Relaxed structures: VWGe4

Films of VWGe4 with (110) faces were cut to different thicknesses. Each has the bulk's composition, and bare surfaces. The in-plane lattice was held at the bulk's, and all atoms relaxed.

VWGe4 (P4/mmm), relaxed in r2SCAN:
{"group": "P4/mmm", "cell": {"a": 3.29, "c": 8.177}, "sites": [["Ge", "2g", 0, 0, 0.3338], ["Ge", "2h", 0.5, 0.5, 0.1577], ["V", "1a", 0, 0, 0], ["W", "1d", 0.5, 0.5, 0.5]]}

The (110) surface of VWGe4 (P4/mmm), 4.6 Å film, relaxed in r2SCAN:
12
Lattice="8.1774 0 0 0 4.6533 0 0 0 15.3139" pbc="T T F"
Ge 2.61 2.327 6.179
Ge 5.567 2.327 6.179
Ge 1.323 0 6.529
Ge 6.854 0 6.529
V 0 2.327 6.542
W 4.089 0 6.975
W 4.089 2.327 8.339
V 0 0 8.772
Ge 1.323 2.327 8.785
Ge 6.854 2.327 8.785
Ge 2.61 0 9.135
Ge 5.567 0 9.135

The (110) surface of VWGe4 (P4/mmm), 4.6 Å film, relaxed in PBEsol:
12
Lattice="8.1693 0 0 0 4.6278 0 0 0 15.3139" pbc="T T F"
Ge 2.616 2.314 6.179
Ge 5.554 2.314 6.179
Ge 1.328 0 6.527
Ge 6.841 0 6.527
V 0 2.314 6.568
W 4.085 0 6.969
W 4.085 2.314 8.345
V 0 0 8.746
Ge 1.328 2.314 8.787
Ge 6.841 2.314 8.787
Ge 2.616 0 9.135
Ge 5.554 0 9.135

The (110) surface of VWGe4 (P4/mmm), 6.9 Å film, spin-polarized, relaxed in r2SCAN:
18
Lattice="8.1774 0 0 0 4.6533 0 0 0 17.6278" pbc="T T F"
Ge 2.806 2.327 6.362
Ge 5.372 2.327 6.362
Ge 1.324 0 6.45
Ge 6.854 0 6.45
V 0 2.327 6.566
W 4.089 0 6.687
V 0 0 8.814
Ge 2.694 0 8.814
Ge 5.483 0 8.814
Ge 1.339 2.327 8.814
W 4.089 2.327 8.814
Ge 6.838 2.327 8.814
W 4.089 0 10.941
V 0 2.327 11.062
Ge 1.324 0 11.178
Ge 6.854 0 11.178
Ge 2.806 2.327 11.266
Ge 5.372 2.327 11.266

The (110) surface of VWGe4 (P4/mmm), 6.9 Å film, spin-polarized, relaxed in PBEsol:
18
Lattice="8.1693 0 0 0 4.6278 0 0 0 17.6278" pbc="T T F"
Ge 1.278 0 6.429
Ge 6.891 0 6.429
Ge 2.779 2.314 6.388
Ge 5.39 2.314 6.388
W 4.085 0 6.705
V 0 2.314 6.667
V 0 0 8.814
Ge 2.681 0 8.814
Ge 5.489 0 8.814
Ge 1.331 2.314 8.814
W 4.085 2.314 8.814
Ge 6.838 2.314 8.814
W 4.085 0 10.922
V 0 2.314 10.961
Ge 1.278 0 11.199
Ge 6.891 0 11.199
Ge 2.779 2.314 11.239
Ge 5.39 2.314 11.239

The (110) surface of VWGe4 (P4/mmm), 9.3 Å film, spin-polarized, relaxed in r2SCAN:
24
Lattice="8.1774 0 0 0 4.6533 0 0 0 19.9417" pbc="T T F"
Ge 1.352 0 6.401
Ge 6.826 0 6.401
Ge 2.806 2.327 6.369
Ge 5.371 2.327 6.369
V 0 2.327 6.536
W 4.089 0 6.638
V 0 0 8.796
Ge 2.717 0 8.802
Ge 5.46 0 8.802
Ge 1.313 2.327 8.805
W 4.089 2.327 8.811
Ge 6.865 2.327 8.805
Ge 1.313 0 11.137
W 4.089 0 11.13
Ge 6.865 0 11.137
V 0 2.327 11.146
Ge 2.717 2.327 11.14
Ge 5.46 2.327 11.14
W 4.089 2.327 13.304
V 0 0 13.405
Ge 1.352 2.327 13.54
Ge 6.826 2.327 13.54
Ge 2.806 0 13.572
Ge 5.371 0 13.572

The (110) surface of VWGe4 (P4/mmm), 9.3 Å film, spin-polarized, relaxed in PBEsol:
24
Lattice="8.1693 0 0 0 4.6278 0 0 0 19.9417" pbc="T T F"
Ge 1.28 0 6.437
Ge 6.89 0 6.437
Ge 2.788 2.314 6.389
Ge 5.381 2.314 6.389
W 4.085 0 6.649
V 0 2.314 6.607
V 0 0 8.839
Ge 2.708 0 8.802
Ge 5.461 0 8.802
Ge 1.307 2.314 8.791
W 4.085 2.314 8.836
Ge 6.863 2.314 8.791
W 4.085 0 11.106
V 0 2.314 11.103
Ge 2.708 2.314 11.139
Ge 5.461 2.314 11.139
Ge 1.307 0 11.151
Ge 6.863 0 11.151
V 0 0 13.335
W 4.085 2.314 13.293
Ge 1.28 2.314 13.504
Ge 6.89 2.314 13.504
Ge 2.788 0 13.553
Ge 5.381 0 13.553
